Relaxed structures: SnTe2

In SnTe2, every Sn atom was replaced by Ti, Zr or Hf. Each began in the structure of SnTe2, and the atoms and the lattice relaxed within its symmetry.

ZrTe2 (Fd-3m), relaxed in PBEsol (VASP):
{"group": "Fd-3m", "origin": 2, "cell": {"a": 11.265}, "sites": [["Te", "32e", 0.006, 0.006, 0.744], ["Zr", "16c", 0, 0, 0]]}

ZrTe2 (I41/amd), held on the lattice of SnTe2, relaxed in PBEsol (VASP):
{"group": "I4_1/amd", "origin": 2, "cell": {"a": 8.02, "c": 11.342}, "sites": [["Te", "16h", 0, 0.0098, 0.7549], ["Zr", "8d", 0, 0, 0.5]]}
